In4Ga4As7Sb (Amm2)

The starting structure is that of InGaAs2 (P-4m2), with 1/8 of the As replaced by Sb in one ordered arrangement.

How was it computed?
VASP relaxed the cell in PBEsol, with PBE PAW potentials (Ga_d, As, In_d, Sb), a 450 eV cutoff, Gaussian smearing of 0.02 eV. A copy was also relaxed with the machine-learned potential PET-OMat-S.

Computing times, on virtual CPUs of a shared server
Method | k-points | One run
PBEsol (VASP) | 6×3×3 | 3.8 min on 6 CPUs
PET-OMat-S | n/a | under 1 s on 1 CPU
One run is the wall time to compute the 16-atom cell from scratch, at fixed geometry with those k-points, plus any analysis of its bands, orbitals and charges, which differs between methods.

What does the calculation predict?
Property | PBEsol | PET-OMat-S
Formation energy (eV/atom) | −0.203 | −0.236
Volume per atom (Å³) | 26.12 | 27.46
Bulk modulus (GPa) | n/a | 51

It has no band gap in PBEsol. The tight-binding model GFN1-xTB has no result, as it failed a test of convergence.

What is known of its stability?
At 0 K, PET-OMat-S finds no imaginary vibration in a supercell of 64 atoms.

Where are the atoms?
The crystal is orthorhombic, Amm2 (No. 38), with a = 4.196 Å, b = 8.375 Å, c = 23.780 Å. Its sites are Ga 2b (1/2, 0, 0.2534), 2b (1/2, 0, 0.7490), 2b (1/2, 0, 0.4932), 2b (1/2, 0, 0.0003); As 2a (0, 0, 0.0574), 4e (1/2, 0.245, 0.1945), 2a (0, 0, 0.3097), 4e (1/2, 0.255, 0.4400), 2a (0, 0, 0.8054); In 4d (0, 0.238, 0.1285), 4d (0, 0.255, 0.3738); Sb 2a (0, 0, 0.5579).